Relaxed structures: CuO

In CuO, every Cu atom was replaced by Mg, Ni or Ge. Each began in the structure of CuO, and the atoms and the lattice relaxed within its symmetry.

NiO (I4/mmm), spin-polarized, not the ground state, relaxed in r2SCAN (VASP):
{"group": "I4/mmm", "cell": {"a": 2.961, "c": 4.192}, "sites": [["Ni", "2b", 0, 0, 0.5], ["O", "2a", 0, 0, 0]]}

NiO (started in I4/mmm), spin-polarized, not the ground state, relaxed in PBEsol (VASP) (doubtful):
{"group": "Fm-3m", "cell": {"a": 4.115}, "sites": [["Ni", "4a", 0, 0, 0], ["O", "4b", 0, 0, 0.5]]}

GeO (Cmce), unstable to distortion according to a learned potential, relaxed in r2SCAN (VASP):
{"group": "Cmce", "cell": {"a": 4.482, "b": 4.802, "c": 11.442}, "sites": [["Ge", "8f", 0, 0.1696, 0.1072], ["O", "8f", 0, 0.2208, 0.94]]}

GeO (Cmce), unstable to distortion according to a learned potential, relaxed in PBEsol (VASP):
{"group": "Cmce", "cell": {"a": 4.426, "b": 4.702, "c": 11.016}, "sites": [["Ge", "8f", 0, 0.1795, 0.1123], ["O", "8f", 0, 0.2273, 0.9367]]}

NiO (Cmce), held on the lattice of CuO, spin-polarized, relaxed in r2SCAN (VASP):
{"group": "Cmce", "cell": {"a": 3.892, "b": 5.408, "c": 7.819}, "sites": [["Ni", "8f", 0, 0.2079, 0.1288], ["O", "8f", 0, 0.1787, 0.874]]}

NiO (Cmce), held on the lattice of CuO, spin-polarized, relaxed in PBEsol (VASP) (doubtful):
{"group": "Cmce", "cell": {"a": 3.866, "b": 5.324, "c": 7.831}, "sites": [["Ni", "8f", 0, 0.2147, 0.1302], ["O", "8f", 0, 0.1866, 0.8758]]}
